Relaxed structures: Rb3Bi

The outermost plane of Rb on both faces of a (110) film of Rb3Bi was replaced by Na or K. The film has 12 atoms in its cell. They relaxed, at the in-plane lattice that an earlier step gave it.

A (110) film of Rb3Bi, about 10 Å thick, relaxed in PBEsol:
12
Lattice="6.3016 0 0 0 8.9118 0 0 0 19.3016" pbc="T T F"
Rb 0 1.922 6.057
Rb 0 6.989 6.057
Bi 3.151 0 6.663
Rb 3.151 4.456 6.94
Rb 0 0 9.651
Rb 3.151 2.1 9.651
Bi 0 4.456 9.651
Rb 3.151 6.812 9.651
Rb 3.151 4.456 12.362
Bi 3.151 0 12.639
Rb 0 1.922 13.245
Rb 0 6.989 13.245

A (110) film of Rb3Bi, about 10 Å thick, with Na for the outermost Rb, relaxed in PBEsol:
12
Lattice="6.3016 0 0 0 8.9118 0 0 0 20.1884" pbc="T T F"
Rb 3.151 4.456 6.924
Na 0 1.668 6.969
Na 0 7.244 6.969
Bi 3.151 0 7.192
Rb 0 0 10.094
Rb 3.151 2.282 10.094
Bi 0 4.456 10.094
Rb 3.151 6.629 10.094
Bi 3.151 0 12.996
Na 0 1.668 13.219
Na 0 7.244 13.219
Rb 3.151 4.456 13.265

A (110) film of Rb3Bi, about 10 Å thick, with K for the outermost Rb, relaxed in PBEsol:
12
Lattice="6.3016 0 0 0 8.9118 0 0 0 20.1884" pbc="T T F"
K 0 1.845 6.68
K 0 7.067 6.68
Bi 3.151 0 7.128
Rb 3.151 4.456 7.248
Rb 0 0 10.094
Rb 3.151 2.155 10.094
Bi 0 4.456 10.094
Rb 3.151 6.757 10.094
Rb 3.151 4.456 12.941
Bi 3.151 0 13.06
K 0 1.845 13.508
K 0 7.067 13.508
